Relaxed structures from a DFT study of interstitial Pd in HfO2 (P21/c)

They can include metastable forms and reference structures, such as a clean host or a free molecule. Learned potentials proposed many of the starting structures, and made any amorphous part.

A periodic cell (Hf48O96Pd, charge +4), relaxed in r2SCAN:
145
Lattice="-4.249 10.3634 -5.2171 -4.249 -10.3634 -5.2171 -6.8419 0 10.4537" pbc="T T T"
Hf -7.618 0.211 -8.883
O -8.692 -1.332 -7.709
O -6.881 -4.325 -7
O -6.85 0.896 -7.026
Hf -10.266 -0.218 -6.749
Hf -8.059 -2.816 -6.302
Hf -8.06 2.361 -6.287
O -6.342 -1.726 -6.016
O -6.357 3.468 -5.998
O -4.463 6.455 -5.406
O -4.489 -9.097 -5.331
O -4.472 -3.92 -5.31
O -9.617 1.244 -5.334
O -4.5 1.245 -5.319
O -9.143 -1.265 -5.099
O -7.256 6.868 -4.453
O -7.323 -3.46 -4.409
O -7.311 1.71 -4.411
Hf -5.637 -7.579 -4.122
Hf -10.686 -2.367 -4.115
Hf -5.619 -2.364 -4.136
Hf -5.586 2.78 -4.103
Hf -5.58 7.993 -4.13
Hf -8.412 5.385 -3.751
Hf -8.492 -4.966 -3.694
Hf -8.47 0.194 -3.708
Hf -3.392 0.215 -3.688
Hf -3.353 5.392 -3.674
Hf -3.58 -5.007 -3.628
O -6.766 -6.041 -3.416
O -11.899 -0.893 -3.36
O -6.756 -0.864 -3.409
O -6.751 4.282 -3.395
O -4.932 -9.033 -2.718
O -10.086 -3.855 -2.712
O -4.993 -3.843 -2.72
O -10.029 1.308 -2.725
O -4.937 1.322 -2.712
O -4.93 6.509 -2.742
O -4.484 -6.517 -2.474
O -9.566 -1.335 -2.495
O -4.446 -1.347 -2.498
O -9.558 3.812 -2.494
O -4.448 3.841 -2.473
O -2.629 -4.318 -1.853
O -7.772 -4.321 -1.8
O -7.715 0.87 -1.808
O -2.625 0.863 -1.8
O -12.786 1 -1.806
O -7.728 6.063 -1.833
Hf -6.074 -5.402 -1.495
Hf -11.108 -0.188 -1.53
Hf -5.99 -0.233 -1.521
Hf -6.008 4.966 -1.518
Hf -8.914 -2.8 -1.089
Hf -3.782 -2.81 -1.092
Hf -8.836 2.327 -1.118
Hf -3.801 2.37 -1.085
Hf -8.85 7.579 -1.128
O -7.192 -6.936 -0.813
O -7.199 -1.712 -0.813
O -2.076 -1.714 -0.79
O -2.085 3.442 -0.803
O -7.236 3.511 -0.757
O -7.196 8.649 -0.788
O -12.299 -1.647 -0.736
O -10.501 -3.903 -0.094
O -5.342 -3.931 -0.145
O -10.477 1.328 -0.111
O -5.383 1.25 -0.108
O -5.387 6.439 -0.112
O -4.887 -6.453 0.119
O -10.003 -6.434 0.126
O -4.874 -1.267 0.107
O -9.982 -1.217 0.122
O -4.892 3.914 0.126
O -10.169 4.078 0.277
Pd -11.805 5.279 0.684
O -8.141 -8.677 0.782
O -8.158 -3.482 0.768
O -13.253 1.698 0.785
O -8.178 1.736 0.799
O -3.071 1.702 0.807
O -8.2 6.904 0.783
O -13.273 -3.422 0.875
Hf -6.447 -2.376 1.042
Hf -6.423 -7.611 1.051
Hf -11.543 -2.335 1.132
Hf -6.406 2.77 1.092
Hf -11.52 2.583 1.184
Hf -9.398 -4.935 1.499
Hf -9.28 0.191 1.547
Hf -4.227 0.193 1.526
Hf -9.14 5.39 1.634
O -7.67 -6.099 1.735
O -12.733 -0.857 1.849
O -7.615 -0.895 1.828
O -2.519 -0.9 1.815
O -12.863 4.165 1.888
O -7.59 4.258 1.884
O -11.06 6.355 2.218
O -5.744 -3.859 2.394
O -10.935 -3.841 2.518
O -10.881 1.254 2.541
O -5.799 1.312 2.502
O -5.317 -1.352 2.727
O -10.415 -1.345 2.738
O -5.309 3.836 2.747
O -10.443 8.954 2.748
O -10.424 -6.511 2.753
O -10.503 3.796 2.809
O -8.566 -4.21 3.299
Hf -6.835 -5.323 3.374
O -8.566 0.896 3.415
O -3.487 0.853 3.406
O -8.649 6.076 3.461
Hf -12.023 -5.407 3.722
Hf -12.009 -0.234 3.741
Hf -6.868 -0.201 3.703
Hf -12.012 4.925 3.819
Hf -6.832 4.945 3.763
Hf -9.805 -2.798 4.091
Hf -4.658 2.351 4.128
Hf -9.832 -7.97 4.165
Hf -9.754 2.359 4.191
Hf -9.706 7.646 4.266
O -8.118 -1.659 4.48
O -8.077 3.491 4.463
O -8.126 -6.584 4.556
O -6.353 -3.836 4.918
O -6.229 1.269 5.126
O -5.739 -1.224 5.345
O -10.899 -6.45 5.373
O -10.847 -1.287 5.356
O -10.882 3.923 5.397
O -10.851 9.124 5.365
O -8.944 -3.671 6
O -9.022 1.703 6.058
Hf -7.285 -2.207 6.289
Hf -7.318 2.8 6.332
Hf -5.063 0.261 6.766
O -8.523 -0.89 7.066
O -8.486 4.313 7.054
O -6.65 1.318 7.75
Hf -7.769 -0.213 8.949

A periodic cell (Hf48O96Pd), relaxed in r2SCAN:
145
Lattice="-4.249 10.3634 -5.2171 -4.249 -10.3634 -5.2171 -6.8419 0 10.4537" pbc="T T T"
Hf -7.59 0.225 -8.919
O -8.68 -1.329 -7.71
O -6.857 -4.31 -7.023
O -6.845 0.9 -7.035
Hf -10.247 -0.215 -6.746
Hf -8.029 -2.803 -6.302
Hf -8.028 2.381 -6.294
O -6.318 -1.708 -6.029
O -6.343 3.494 -5.951
O -4.492 -9.1 -5.329
O -4.513 -3.938 -5.335
O -9.593 1.259 -5.338
O -4.493 1.286 -5.344
O -4.489 6.432 -5.33
O -9.112 -1.253 -5.1
O -7.29 -3.45 -4.408
O -7.291 1.718 -4.406
O -7.275 6.908 -4.426
Hf -5.592 -7.562 -4.131
Hf -10.679 -2.376 -4.127
Hf -5.566 -2.361 -4.144
Hf -5.572 2.813 -4.116
Hf -5.559 7.992 -4.138
Hf -8.467 -4.958 -3.692
Hf -8.456 0.208 -3.689
Hf -3.365 0.247 -3.702
Hf -8.442 5.4 -3.71
Hf -3.349 5.405 -3.695
Hf -3.485 -4.991 -3.636
O -6.752 -6.038 -3.416
O -11.853 -0.873 -3.414
O -6.738 -0.872 -3.415
O -6.736 4.32 -3.401
O -4.911 -9.022 -2.726
O -10.036 -3.845 -2.716
O -4.972 -3.833 -2.701
O -10.026 1.322 -2.725
O -4.924 1.337 -2.72
O -4.916 6.524 -2.725
O -4.488 -6.506 -2.472
O -9.542 -1.339 -2.485
O -4.419 -1.329 -2.506
O -9.509 3.818 -2.532
O -4.429 3.851 -2.49
O -7.743 -4.319 -1.789
O -2.613 -4.331 -1.813
O -12.836 0.842 -1.807
O -7.706 0.845 -1.802
O -2.621 0.883 -1.795
O -7.71 6.052 -1.808
Hf -6.038 -5.394 -1.497
Hf -11.111 -0.222 -1.52
Hf -5.994 -0.228 -1.521
Hf -5.998 4.967 -1.517
Hf -8.9 -2.804 -1.07
Hf -3.768 -2.801 -1.095
Hf -8.873 2.359 -1.087
Hf -3.793 2.38 -1.078
Hf -8.872 7.554 -1.08
O -12.223 3.346 -0.9
O -7.182 -6.92 -0.809
O -12.277 -1.725 -0.793
O -7.171 -1.73 -0.801
O -2.048 -1.72 -0.829
O -7.147 3.438 -0.814
O -2.076 3.462 -0.805
O -7.167 8.644 -0.806
O -10.462 -3.928 -0.097
O -5.341 -3.924 -0.115
O -10.44 1.228 -0.109
O -5.347 1.246 -0.109
O -10.405 6.427 -0.139
O -5.346 6.441 -0.114
O -9.977 -6.436 0.127
O -4.872 -6.435 0.111
O -9.971 -1.268 0.135
O -4.855 -1.265 0.115
O -9.866 3.862 0.079
O -4.863 3.929 0.124
O -8.148 -8.642 0.808
O -13.264 -3.458 0.822
O -8.145 -3.464 0.813
O -13.231 1.663 0.758
O -8.128 1.696 0.809
O -3.05 1.722 0.813
O -8.134 6.898 0.808
Hf -6.423 -7.574 1.075
Hf -11.545 -2.374 1.104
Hf -6.429 -2.381 1.087
Hf -11.517 2.78 1.051
Hf -6.43 2.803 1.091
Hf -9.331 -4.958 1.538
Hf -9.313 0.21 1.535
Hf -4.216 0.21 1.529
Hf -9.321 5.389 1.53
O -7.597 -6.048 1.771
O -12.72 -0.873 1.825
O -7.604 -0.882 1.82
O -2.49 -0.867 1.795
O -7.607 4.304 1.809
O -12.919 4.024 1.982
O -5.761 -3.86 2.477
O -10.893 -3.84 2.515
O -10.874 1.344 2.5
O -5.782 1.327 2.502
O -10.841 6.608 2.55
O -10.404 -6.5 2.742
O -10.408 -1.331 2.747
O -5.292 -1.343 2.733
O -5.297 3.842 2.731
O -10.428 3.868 2.734
O -8.56 -4.293 3.419
O -8.579 0.865 3.434
O -3.471 0.864 3.417
O -8.572 6.049 3.425
Hf -6.813 -5.445 3.615
Hf -11.983 -5.404 3.711
Hf -11.981 -0.2 3.704
Hf -6.861 -0.219 3.702
Hf -11.99 4.937 3.733
Hf -6.862 4.968 3.7
Hf -9.749 -8.001 4.13
Hf -9.753 2.382 4.14
Hf -4.653 2.369 4.136
Hf -9.772 -2.783 4.159
Hf -9.75 7.566 4.152
O -8.033 -1.729 4.439
O -8.038 3.463 4.417
O -6.22 1.26 5.113
O -10.871 -1.208 5.327
O -10.848 3.93 5.347
O -10.866 -6.451 5.357
O -5.73 -1.247 5.352
O -10.838 9.112 5.354
Pd -7.914 -4.882 5.923
O -9.031 1.753 6.038
O -9.24 -3.171 6.184
Hf -7.298 2.82 6.313
Hf -7.319 -2.263 6.366
Hf -5.068 0.226 6.752
O -8.442 -0.749 7.029
O -8.471 4.32 7.033
O -6.639 1.364 7.728
O -6.165 -1.285 7.969
Hf -7.733 -0.18 8.945

A periodic cell (Hf48O96Pd, charge -2), relaxed in r2SCAN:
145
Lattice="-4.249 10.3634 -5.2171 -4.249 -10.3634 -5.2171 -6.8419 0 10.4537" pbc="T T T"
Hf -7.506 0.312 -8.892
O -8.737 -1.372 -7.686
O -6.893 -4.301 -7.019
O -6.931 0.701 -6.871
Hf -10.258 -0.215 -6.732
Hf -8.056 -2.797 -6.286
Hf -8.064 2.326 -6.298
O -6.325 -1.759 -5.965
O -6.353 3.503 -6.011
O -4.512 -9.098 -5.345
O -4.496 -3.843 -5.336
O -9.639 1.242 -5.287
O -4.506 1.286 -5.33
O -4.513 6.441 -5.341
O -9.143 -1.257 -5.056
O -7.309 -3.454 -4.386
O -7.313 1.729 -4.388
O -7.306 6.898 -4.41
Hf -5.534 -7.567 -4.105
Hf -5.6 -2.356 -4.107
Hf -10.731 -2.337 -4.085
Hf -5.598 2.818 -4.134
Hf -5.577 8.014 -4.117
Hf -8.482 -4.944 -3.678
Hf -3.349 -4.843 -3.722
Hf -8.508 0.225 -3.654
Hf -3.364 0.242 -3.677
Hf -8.484 5.397 -3.681
Hf -3.378 5.399 -3.698
O -6.805 -6.049 -3.401
O -11.917 -0.871 -3.359
O -6.782 -0.867 -3.378
O -6.775 4.311 -3.393
O -5.071 -9.095 -2.664
O -10.07 -3.814 -2.704
O -4.936 -3.812 -2.711
O -4.938 1.347 -2.72
O -10.043 1.368 -2.698
O -4.945 6.502 -2.733
O -4.45 -1.311 -2.474
O -9.56 3.867 -2.468
O -4.458 3.851 -2.49
O -4.587 -6.482 -2.426
O -9.607 -1.281 -2.429
O -12.793 1.06 -2.044
O -7.763 -4.264 -1.791
O -2.638 -4.304 -1.799
O -7.709 0.896 -1.793
O -2.63 0.874 -1.79
O -7.732 6.063 -1.793
Hf -6.063 -5.384 -1.502
Hf -6.015 -0.208 -1.506
Hf -6.002 4.985 -1.516
Hf -11.268 -0.127 -1.435
Hf -8.952 -2.768 -1.059
Hf -3.801 -2.795 -1.063
Hf -8.861 2.402 -1.091
Hf -3.784 2.389 -1.063
Hf -8.909 7.554 -1.066
O -7.226 -6.868 -0.779
O -12.326 -1.72 -0.769
O -7.216 -1.694 -0.773
O -2.094 -1.707 -0.798
O -12.28 3.438 -0.764
O -7.165 3.484 -0.783
O -2.099 3.467 -0.802
O -7.224 8.653 -0.758
O -10.481 -3.926 -0.095
O -5.378 -3.914 -0.098
O -10.327 1.272 -0.119
O -5.361 1.264 -0.102
O -5.372 6.45 -0.109
O -9.998 -6.434 0.143
O -4.892 -1.255 0.127
O -9.945 3.943 0.115
O -4.873 3.942 0.128
O -4.91 -6.442 0.157
O -10.029 -1.247 0.182
O -12.805 0.966 0.316
O -8.146 -8.657 0.726
O -8.177 -3.456 0.839
O -8.122 1.731 0.838
O -3.043 1.715 0.813
O -8.182 6.897 0.827
Hf -11.46 2.681 1.038
Hf -6.46 -7.554 1.106
Hf -11.579 -2.373 1.13
Hf -6.451 -2.383 1.099
Hf -6.441 2.832 1.107
Hf -9.304 0.21 1.546
Hf -4.219 0.229 1.532
Hf -9.351 -4.976 1.557
Hf -9.369 5.401 1.551
O -12.482 4.677 1.669
O -7.609 -0.872 1.825
O -2.55 -0.905 1.824
Pd -13.79 2.982 1.84
O -7.634 4.328 1.824
O -7.637 -6.059 1.85
O -12.767 -1 1.961
O -10.912 -3.851 2.514
O -5.807 -3.852 2.513
O -10.881 1.277 2.517
O -5.797 1.349 2.5
O -10.878 6.589 2.535
O -10.428 -6.52 2.748
O -5.316 -1.342 2.735
O -5.328 3.87 2.74
O -10.391 -1.342 2.766
O -10.411 3.814 2.752
O -8.574 0.882 3.439
O -3.511 0.86 3.415
O -8.61 6.051 3.44
O -8.608 -4.318 3.468
Hf -12.008 -5.382 3.713
Hf -6.882 -5.402 3.739
Hf -6.864 -0.211 3.703
Hf -11.989 4.991 3.689
Hf -6.895 4.978 3.717
Hf -11.996 -0.253 3.758
Hf -9.764 -2.78 4.145
Hf -4.66 2.38 4.127
Hf -9.728 -8.03 4.245
Hf -9.77 2.374 4.158
Hf -9.79 7.578 4.161
O -8.042 -1.7 4.422
O -8.057 3.471 4.444
O -6.246 -3.909 5.126
O -6.24 1.274 5.107
O -10.963 -6.284 5.299
O -5.748 -1.249 5.33
O -10.867 -1.213 5.37
O -10.861 3.933 5.351
O -10.877 9.115 5.357
O -9.035 6.876 6.028
O -9.067 -3.319 6.063
O -9.034 1.734 6.053
Hf -7.299 -2.331 6.327
Hf -7.309 2.822 6.349
Hf -5.113 0.262 6.712
O -8.481 -0.838 7.043
O -8.506 4.307 7.051
O -6.692 1.329 7.725
O -6.165 -1.288 7.962
Hf -7.737 -0.201 8.943

A periodic cell (Hf48O96Pd, charge -1, atomic moments summing to 0.9 μB), relaxed in r2SCAN:
145
Lattice="-4.249 10.3634 -5.2171 -4.249 -10.3634 -5.2171 -6.8419 0 10.4537" pbc="T T T"
Hf -7.613 0.248 -8.848
O -8.723 -1.363 -7.692
O -6.884 -4.317 -7.013
O -6.935 0.727 -6.885
Hf -10.278 -0.224 -6.718
Hf -8.045 -2.809 -6.291
Hf -8.075 2.362 -6.268
O -6.315 -1.764 -5.994
O -6.342 3.508 -5.974
O -4.488 -9.081 -5.332
O -4.504 -3.888 -5.332
O -9.644 1.24 -5.289
O -4.502 1.271 -5.33
O -4.503 6.437 -5.337
O -9.133 -1.266 -5.078
O -7.314 -3.457 -4.389
O -7.307 1.732 -4.376
O -7.302 6.891 -4.408
Hf -5.57 -7.564 -4.099
Hf -10.707 -2.376 -4.117
Hf -5.593 -2.371 -4.117
Hf -5.584 2.815 -4.125
Hf -5.586 7.995 -4.121
Hf -8.488 -4.962 -3.683
Hf -3.351 -4.883 -3.71
Hf -8.48 0.218 -3.684
Hf -3.365 0.227 -3.68
Hf -8.48 5.392 -3.678
Hf -3.366 5.397 -3.692
O -6.808 -6.05 -3.407
O -11.877 -0.88 -3.4
O -6.761 -0.868 -3.398
O -6.767 4.309 -3.389
O -5.085 -9.101 -2.668
O -10.068 -3.836 -2.707
O -4.94 -3.827 -2.709
O -10.033 1.34 -2.71
O -4.93 1.334 -2.712
O -4.939 6.504 -2.726
O -9.575 -1.322 -2.463
O -4.441 -1.328 -2.478
O -4.447 3.844 -2.488
O -9.567 3.85 -2.474
O -4.615 -6.489 -2.433
O -12.801 0.927 -1.915
O -7.771 -4.293 -1.789
O -2.627 -4.326 -1.803
O -7.721 0.861 -1.792
O -2.621 0.872 -1.787
O -7.74 6.042 -1.785
Hf -6.07 -5.385 -1.495
Hf -11.149 -0.203 -1.51
Hf -6.008 -0.221 -1.51
Hf -6.007 4.969 -1.517
Hf -8.929 -2.795 -1.06
Hf -3.798 -2.812 -1.071
Hf -8.866 2.379 -1.1
Hf -3.792 2.377 -1.064
Hf -8.914 7.545 -1.065
O -7.218 -6.895 -0.778
O -12.317 -1.691 -0.769
O -7.199 -1.719 -0.785
O -2.084 -1.725 -0.804
O -7.167 3.456 -0.796
O -2.09 3.46 -0.794
O -7.209 8.619 -0.784
O -10.482 -3.923 -0.093
O -5.373 -3.921 -0.097
O -10.391 1.258 -0.129
O -5.367 1.252 -0.103
O -10.492 6.442 -0.083
O -5.371 6.439 -0.108
O -9.997 -6.433 0.137
O -4.883 -1.262 0.127
O -9.929 3.936 0.109
O -4.881 3.93 0.125
O -4.907 -6.438 0.155
O -10.003 -1.255 0.15
O -13.008 1.319 0.56
O -8.169 -8.642 0.79
O -13.281 -3.469 0.823
O -8.172 -3.461 0.833
O -8.151 1.729 0.828
O -3.055 1.713 0.821
O -8.175 6.896 0.826
Hf -11.417 2.744 1.035
Hf -6.458 -7.558 1.108
Hf -11.573 -2.364 1.124
Hf -6.444 -2.386 1.099
Hf -6.444 2.815 1.104
Hf -9.311 0.201 1.544
Hf -4.227 0.215 1.537
Hf -9.35 -4.97 1.553
Hf -9.351 5.407 1.553
O -12.473 4.629 1.659
O -7.632 -6.051 1.837
O -7.609 -0.875 1.821
O -2.54 -0.9 1.82
O -7.626 4.321 1.82
O -12.764 -0.944 1.909
Pd -13.754 2.934 1.904
O -5.806 -3.858 2.515
O -10.914 -3.848 2.514
O -10.874 1.299 2.506
O -5.803 1.336 2.502
O -10.876 6.571 2.541
O -10.42 -6.526 2.742
O -5.315 -1.35 2.736
O -10.405 -1.342 2.749
O -10.388 3.822 2.747
O -5.326 3.852 2.742
O -10.416 9.06 2.752
O -3.525 0.842 3.441
O -8.578 0.866 3.437
O -8.598 6.061 3.443
O -8.612 -4.317 3.458
Hf -12.002 -5.395 3.718
Hf -6.89 -5.399 3.729
Hf -12.003 -0.24 3.738
Hf -6.866 -0.22 3.709
Hf -11.974 4.982 3.699
Hf -6.888 4.972 3.715
Hf -9.75 -8.032 4.148
Hf -4.667 2.373 4.139
Hf -9.774 -2.787 4.151
Hf -9.768 2.364 4.155
Hf -9.776 7.577 4.167
O -8.038 -6.93 4.435
O -8.044 -1.715 4.426
O -8.051 3.458 4.435
O -6.236 1.258 5.117
O -10.908 -6.354 5.31
O -5.743 -1.26 5.344
O -10.864 -1.232 5.362
O -10.846 3.928 5.352
O -10.877 9.123 5.363
O -9.068 -3.349 6.061
O -9.029 1.725 6.051
Hf -7.307 -2.351 6.332
Hf -7.31 2.814 6.33
Hf -5.092 0.225 6.731
O -8.475 -0.842 7.046
O -8.489 4.31 7.044
O -6.659 1.333 7.732
Hf -7.744 -0.209 8.948

A periodic cell (Hf48O96Pd, charge +1, atomic moments summing to 1 μB), relaxed in r2SCAN:
145
Lattice="-4.249 10.3634 -5.2171 -4.249 -10.3634 -5.2171 -6.8419 0 10.4537" pbc="T T T"
Hf -7.601 0.225 -8.914
O -8.683 -1.325 -7.709
O -6.862 -4.308 -7.014
O -6.859 0.884 -7.025
Hf -10.255 -0.212 -6.742
Hf -8.043 -2.804 -6.298
Hf -8.035 2.372 -6.283
O -6.326 -1.713 -6.021
O -6.329 3.464 -5.996
O -4.495 -9.111 -5.327
O -4.523 -3.926 -5.302
O -9.607 1.255 -5.327
O -4.491 1.269 -5.339
O -4.493 6.442 -5.338
O -9.115 -1.25 -5.094
O -7.309 -3.45 -4.401
O -7.297 1.723 -4.399
O -7.276 6.926 -4.412
Hf -5.623 -7.574 -4.121
Hf -10.682 -2.368 -4.117
Hf -5.598 -2.356 -4.132
Hf -5.566 2.802 -4.128
Hf -5.559 8.003 -4.13
Hf -8.481 -4.962 -3.688
Hf -8.472 0.213 -3.683
Hf -3.353 0.231 -3.691
Hf -8.406 5.401 -3.739
Hf -3.354 5.398 -3.686
Hf -3.567 -4.998 -3.563
O -6.763 -6.038 -3.403
O -11.867 -0.869 -3.399
O -6.755 -0.861 -3.408
O -6.717 4.325 -3.422
O -4.921 -9.024 -2.719
O -10.05 -3.844 -2.711
O -5.013 -3.819 -2.679
O -10.043 1.325 -2.709
O -4.928 1.332 -2.721
O -4.918 6.522 -2.723
O -4.501 -6.515 -2.451
O -9.555 -1.334 -2.478
O -4.433 -1.33 -2.497
O -9.465 3.804 -2.541
O -4.432 3.844 -2.49
O -7.764 -4.324 -1.781
O -2.665 -4.344 -1.767
O -12.847 0.864 -1.787
O -7.723 0.851 -1.793
O -2.619 0.871 -1.798
O -7.719 6.039 -1.807
Hf -6.068 -5.398 -1.475
Hf -11.129 -0.223 -1.511
Hf -6.004 -0.221 -1.518
Hf -6 4.964 -1.516
Hf -8.915 -2.805 -1.07
Hf -3.789 -2.787 -1.075
Hf -8.875 2.351 -1.073
Hf -3.804 2.37 -1.083
Hf -8.862 7.568 -1.083
O -12.239 3.413 -0.859
O -7.2 -6.927 -0.799
O -12.297 -1.731 -0.788
O -7.186 -1.726 -0.799
O -2.061 -1.72 -0.815
O -7.169 3.447 -0.805
O -2.097 3.456 -0.803
O -7.167 8.65 -0.794
O -10.476 -3.932 -0.089
O -5.349 -3.925 -0.109
O -10.463 1.245 -0.096
O -5.369 1.248 -0.107
O -5.359 6.439 -0.111
O -10.396 6.451 -0.148
O -9.986 -6.437 0.14
O -4.879 -6.439 0.113
O -9.99 -1.264 0.139
O -4.871 -1.26 0.119
O -9.946 3.912 0.086
O -4.875 3.925 0.126
O -8.161 -8.65 0.815
O -13.273 -3.465 0.822
O -8.151 -3.473 0.804
O -13.252 1.716 0.8
O -8.152 1.708 0.817
O -3.07 1.712 0.809
O -8.138 6.908 0.817
Hf -6.43 -7.591 1.07
Hf -11.561 -2.38 1.106
Hf -6.444 -2.375 1.078
Hf -11.512 2.754 1.093
Hf -6.437 2.804 1.096
Hf -9.337 -4.964 1.534
Hf -9.32 0.205 1.542
Hf -4.229 0.208 1.537
Hf -9.324 5.401 1.514
O -7.576 -6.048 1.782
O -12.726 -0.866 1.821
O -7.62 -0.886 1.825
O -2.5 -0.866 1.805
O -7.619 4.309 1.809
O -12.839 4.194 1.925
O -5.734 -3.861 2.453
O -10.879 -3.844 2.536
O -10.893 1.328 2.506
O -5.798 1.324 2.507
O -10.928 6.506 2.482
O -10.424 -1.329 2.749
O -5.311 -1.346 2.733
O -10.441 3.849 2.712
O -5.316 3.841 2.738
O -10.419 9.027 2.742
O -10.397 -6.494 2.77
O -8.49 -4.216 3.367
O -8.594 0.864 3.435
O -3.483 0.864 3.422
O -8.605 6.047 3.416
Hf -6.672 -5.397 3.539
Hf -12.001 -5.405 3.734
Hf -11.999 -0.205 3.713
Hf -6.876 -0.224 3.714
Hf -11.993 4.961 3.733
Hf -6.878 4.968 3.702
Hf -9.782 -8.002 4.144
Hf -9.761 2.382 4.146
Hf -4.671 2.361 4.141
Hf -9.765 7.55 4.146
Hf -9.806 -2.75 4.161
O -8.048 3.466 4.427
O -8.06 -1.725 4.453
O -6.232 1.259 5.12
Pd -8.413 -5.069 5.342
O -10.864 -1.235 5.343
O -5.733 -1.245 5.346
O -10.847 3.933 5.344
O -10.925 -6.467 5.391
O -10.84 9.11 5.352
O -9.031 1.743 6.041
O -9.15 -3.29 6.194
Hf -7.294 -2.328 6.344
Hf -7.308 2.816 6.323
Hf -5.082 0.22 6.755
O -8.451 -0.81 7.032
O -8.47 4.319 7.049
O -6.649 1.352 7.735
Hf -7.741 -0.206 8.937

A periodic cell (Hf48O96Pd, charge +3, atomic moments summing to 0.9 μB), relaxed in r2SCAN:
145
Lattice="-4.249 10.3634 -5.2171 -4.249 -10.3634 -5.2171 -6.8419 0 10.4537" pbc="T T T"
Hf -7.597 0.19 -8.907
O -8.74 -1.346 -7.736
O -6.865 -4.324 -7.013
O -6.882 0.853 -7.027
Hf -10.245 -0.184 -6.708
Hf -8.028 -2.81 -6.29
Hf -8.027 2.374 -6.296
O -6.321 -1.724 -6.017
O -6.315 3.453 -6.023
O -4.554 -9.157 -5.336
O -4.5 -3.942 -5.325
O -4.498 1.241 -5.315
O -9.607 1.263 -5.329
O -4.49 6.432 -5.321
O -9.116 -1.244 -5.11
O -7.299 -3.456 -4.402
O -7.293 1.722 -4.408
O -7.269 6.911 -4.434
Hf -5.533 -7.509 -4.1
Hf -10.67 -2.382 -4.134
Hf -5.586 -2.377 -4.13
Hf -5.586 2.808 -4.135
Hf -5.506 7.879 -4.124
Hf -8.475 -4.956 -3.675
Hf -3.345 -4.966 -3.698
Hf -8.467 0.219 -3.68
Hf -3.367 0.18 -3.72
Hf -8.462 5.406 -3.688
Hf -3.33 5.38 -3.689
O -6.767 -6.076 -3.399
O -6.733 -0.855 -3.399
O -11.806 -0.849 -3.436
O -6.75 4.321 -3.412
O -4.953 -9.038 -2.733
O -4.928 -3.854 -2.716
O -10.034 -3.838 -2.71
O -10.028 1.344 -2.71
O -4.876 1.342 -2.688
O -4.912 6.5 -2.717
O -4.437 -6.516 -2.493
O -9.525 -1.335 -2.481
O -4.412 -1.332 -2.482
O -9.545 3.861 -2.485
O -4.454 3.861 -2.491
O -7.72 -4.302 -1.791
O -2.599 -4.295 -1.81
O -12.85 0.835 -1.792
O -7.719 0.882 -1.789
O -2.542 0.875 -1.775
O -7.723 6.069 -1.809
Hf -6.02 -5.402 -1.512
Hf -11.105 -0.22 -1.51
Hf -6.015 -0.187 -1.524
Hf -6.035 4.982 -1.519
Hf -3.831 -2.862 -1.113
Hf -8.897 -2.798 -1.077
Hf -8.919 2.379 -1.073
Hf -3.861 2.481 -1.083
Hf -8.894 7.558 -1.061
O -2.034 -1.719 -0.859
O -7.183 -6.892 -0.788
O -12.268 -1.739 -0.8
O -7.127 -1.725 -0.777
O -2.096 3.446 -0.776
O -7.199 3.478 -0.793
O -7.18 8.656 -0.836
O -10.45 -3.924 -0.101
O -5.356 -3.906 -0.105
O -10.485 1.253 -0.101
O -5.388 1.284 -0.054
O -10.466 6.434 -0.102
O -5.356 6.441 -0.111
Pd -2.575 -0.013 0.001
O -9.99 -6.435 0.133
O -4.865 -6.422 0.116
O -9.968 -1.254 0.13
O -4.785 -1.196 0.117
O -10.002 3.924 0.13
O -4.873 3.929 0.114
O -8.139 -8.611 0.823
O -13.257 -3.478 0.823
O -8.166 -3.444 0.84
O -13.316 1.723 0.81
O -8.188 1.739 0.831
O -8.156 6.914 0.812
O -3.081 1.705 0.86
Hf -6.417 -7.535 1.104
Hf -11.537 -2.38 1.102
Hf -6.489 -2.396 1.113
Hf -11.556 2.797 1.106
Hf -6.493 2.84 1.09
Hf -9.349 0.218 1.54
Hf -9.338 5.394 1.537
Hf -9.339 -4.975 1.551
Hf -4.494 0.241 1.739
O -7.61 -6.041 1.813
O -12.737 -0.884 1.818
O -2.58 -0.887 1.785
O -7.604 -0.835 1.821
O -12.734 4.301 1.821
O -7.619 4.338 1.817
O -10.911 -3.864 2.514
O -5.785 -3.834 2.508
O -10.928 1.333 2.511
O -10.906 6.5 2.52
O -5.909 1.397 2.581
O -10.422 -6.532 2.739
O -10.427 -1.346 2.737
O -10.42 3.838 2.741
O -5.301 3.863 2.728
O -10.3 8.968 2.67
O -5.356 -1.317 2.761
O -8.598 -4.325 3.435
O -3.528 0.874 3.445
O -8.587 6.027 3.43
O -8.649 0.845 3.468
Hf -11.994 -5.408 3.716
Hf -6.868 -5.392 3.698
Hf -11.989 -0.221 3.707
Hf -11.98 4.953 3.704
Hf -6.869 4.969 3.71
Hf -6.958 -0.216 3.774
Hf -9.721 -7.974 4.137
Hf -9.79 -2.83 4.143
Hf -9.786 2.381 4.163
Hf -4.67 2.431 4.186
Hf -9.715 7.524 4.156
O -8.04 -6.918 4.411
O -8.067 -1.757 4.423
O -8.049 3.446 4.433
O -6.216 1.255 5.139
O -5.742 -1.258 5.327
O -10.826 9.08 5.302
O -10.853 -6.457 5.351
O -10.848 -1.265 5.354
O -10.85 3.92 5.357
O -9.026 -3.471 6.037
O -9.03 1.709 6.084
Hf -7.29 -2.43 6.281
Hf -7.314 2.803 6.308
Hf -5.001 0.214 6.693
O -8.426 -0.87 7.016
O -8.483 4.295 7.053
O -6.602 1.316 7.702
Hf -7.466 -0.236 8.733
